Relaxed structures: ScGe2NbO8

One point defect at a time was put into ScGe2NbO8: O vacancy (site 2 of 2); Ge vacancy (site 1 of 2); Nb-on-Ge antisite (site 1 of 2). The perfect cell has 24 atoms. Its lattice was held, and the atoms relaxed.

A neutral O vacancy (site 2 of 2) in ScGe2NbO8 (I-4), 24-atom cell, relaxed in PBEsol (VASP):
23
Lattice="-2.3964 -2.3964 -5.205 2.3964 2.3964 -5.205 4.7927 -4.7927 0" pbc="T T T"
Ge 4.507 -4.578 -10.2
O 1.279 -0.852 -9.669
Ge 4.819 -2.416 -7.779
O 3.938 -3.711 -6.962
O 0.868 -1.141 -6.938
O 3.312 -5.877 -5.994
O 1.502 -3.695 -6.04
O 3.29 -1.082 -6.046
O 1.477 1.094 -5.99
Nb -0.114 -4.642 -5.222
Ge 2.427 -2.409 -5.22
Nb 0.017 -0.029 -5.243
O 3.77 -3.264 -4.41
O 1.126 -1.521 -4.381
O 1.138 -4.049 -3.556
O 3.716 -5.619 -3.482
O 3.768 -0.848 -3.541
O 1.124 0.823 -3.477
Sc 0.008 -2.4 -2.611
Ge 2.437 -0.029 -2.637
Sc 4.772 -2.484 -2.524
O 1.614 -1.344 -1.766
O 3.234 -3.544 -1.638

A neutral Ge vacancy (site 1 of 2) in ScGe2NbO8 (I-4), 24-atom cell, spin-polarized, relaxed in PBEsol (VASP):
23
Lattice="-2.3964 -2.3964 -5.205 2.3964 2.3964 -5.205 4.7927 -4.7927 0" pbc="T T T"
O 3.63 -3.978 -9.579
O 1.34 -0.929 -9.487
Sc 2.396 -4.793 -7.795
O 4.012 -3.697 -6.903
O 0.921 -1.02 -6.681
O 3.344 -5.852 -6.06
O 1.449 -3.733 -6.06
O 3.214 -1.192 -6.104
O 1.578 1.192 -6.104
Nb 4.826 -4.721 -5.201
Ge -2.233 -2.412 -5.23
Ge 2.233 -2.381 -5.23
Nb 4.76 -0.072 -5.201
O 3.559 -3.211 -4.374
O 1.056 -1.467 -4.282
O 3.805 -0.923 -3.673
O 0.988 0.923 -3.673
O 3.703 -5.574 -3.533
O 1.089 -4.012 -3.533
Ge 2.396 -4.793 -2.621
Sc 0 -2.396 -2.617
O 3.178 -3.492 -1.698
O 1.475 -1.376 -1.476

A neutral Nb-on-Ge antisite (site 1 of 2) in ScGe2NbO8 (I-4), 24-atom cell, spin-polarized, relaxed in PBEsol (VASP):
24
Lattice="-2.3964 -2.3964 -5.205 2.3964 2.3964 -5.205 4.7927 -4.7927 0" pbc="T T T"
O 3.552 -3.914 -9.562
O 1.199 -0.964 -9.471
Sc 2.396 -4.793 -7.798
Nb 0 -2.396 -7.799
O 3.966 -3.706 -6.901
O 0.861 -1.033 -6.848
O 3.362 -6.016 -6.135
O 1.431 -3.569 -6.135
O 3.28 -1.142 -6.057
O 1.512 1.142 -6.057
Nb 4.776 -4.728 -5.209
Ge -2.368 -2.403 -5.199
Ge 2.368 -2.389 -5.199
Nb 4.809 -0.064 -5.209
O 3.637 -3.275 -4.357
O 1.197 -1.432 -4.266
O 3.688 -5.621 -3.545
O 1.105 -3.964 -3.545
O 3.775 -0.862 -3.534
O 1.018 0.862 -3.534
Ge 2.396 -4.793 -2.613
Sc 0 -2.396 -2.608
O 3.223 -3.483 -1.696
O 1.535 -1.364 -1.643
